Relaxed structures: RbCaSbI6

In RbCaSbI6, every I atom was replaced by Cl or Br. Each began in the structure of RbCaSbI6, and the atoms and the lattice relaxed within its symmetry.

RbCaSbI6 (P312), relaxed in optB86b-vdW (VASP):
{"group": "P312", "cell": {"a": 7.931, "c": 7.594}, "sites": [["Ca", "1d", "1/3", "2/3", 0.5], ["I", "6l", 0.3776, 0.0062, 0.7371], ["Rb", "1a", 0, 0, 0], ["Sb", "1f", "2/3", "1/3", 0.5]]}

RbCaSbI6 (P312), relaxed in HISS+SOC (our DFT code):
{"group": "P312", "cell": {"a": 7.939, "c": 8.127}, "sites": [["Ca", "1d", "1/3", "2/3", 0.5], ["I", "6l", 0.3731, 0.0108, 0.7173], ["Rb", "1a", 0, 0, 0], ["Sb", "1f", "2/3", "1/3", 0.5]]}

RbCaSbI6 (P312), relaxed in LDA (SIESTA) (doubtful: it relaxed to a cell whose proportions differ from the given one's by over 8%):
{"group": "P312", "cell": {"a": 7.808, "c": 7.252}, "sites": [["Ca", "1d", "1/3", "2/3", 0.5], ["I", "6l", 0.3833, 0.0034, 0.7488], ["Rb", "1a", 0, 0, 0], ["Sb", "1f", "2/3", "1/3", 0.5]]}

RbCaSbCl6 (P312), relaxed in optB86b-vdW (VASP):
{"group": "P312", "cell": {"a": 7.062, "c": 6.732}, "sites": [["Ca", "1d", "1/3", "2/3", 0.5], ["Cl", "6l", 0.3799, 0.0055, 0.7292], ["Rb", "1a", 0, 0, 0], ["Sb", "1f", "2/3", "1/3", 0.5]]}

RbCaSbCl6 (P312), relaxed in HISS+SOC (our DFT code):
{"group": "P312", "cell": {"a": 7.069, "c": 7.159}, "sites": [["Ca", "1d", "1/3", "2/3", 0.5], ["Cl", "6l", 0.375, 0.0094, 0.7105], ["Rb", "1a", 0, 0, 0], ["Sb", "1f", "2/3", "1/3", 0.5]]}

RbCaSbCl6 (P312), relaxed in LDA (SIESTA) (doubtful: it relaxed to a cell whose proportions differ from the given one's by over 8%):
{"group": "P312", "cell": {"a": 6.978, "c": 6.351}, "sites": [["Ca", "1d", "1/3", "2/3", 0.5], ["Cl", "6l", 0.3864, 0.0024, 0.7444], ["Rb", "1a", 0, 0, 0], ["Sb", "1f", "2/3", "1/3", 0.5]]}

RbCaSbBr6 (P312), relaxed in optB86b-vdW (VASP):
{"group": "P312", "cell": {"a": 7.408, "c": 7.093}, "sites": [["Br", "6l", 0.3797, 0.0055, 0.7341], ["Ca", "1d", "1/3", "2/3", 0.5], ["Rb", "1a", 0, 0, 0], ["Sb", "1f", "2/3", "1/3", 0.5]]}

RbCaSbBr6 (P312), relaxed in HISS+SOC (our DFT code):
{"group": "P312", "cell": {"a": 7.404, "c": 7.571}, "sites": [["Br", "6l", 0.374, 0.0098, 0.714], ["Ca", "1d", "1/3", "2/3", 0.5], ["Rb", "1a", 0, 0, 0], ["Sb", "1f", "2/3", "1/3", 0.5]]}

RbCaSbBr6 (P312), relaxed in LDA (SIESTA) (doubtful: it relaxed to a cell whose proportions differ from the given one's by over 8%):
{"group": "P312", "cell": {"a": 7.3, "c": 6.707}, "sites": [["Br", "6l", 0.3869, 0.0026, 0.7488], ["Ca", "1d", "1/3", "2/3", 0.5], ["Rb", "1a", 0, 0, 0], ["Sb", "1f", "2/3", "1/3", 0.5]]}
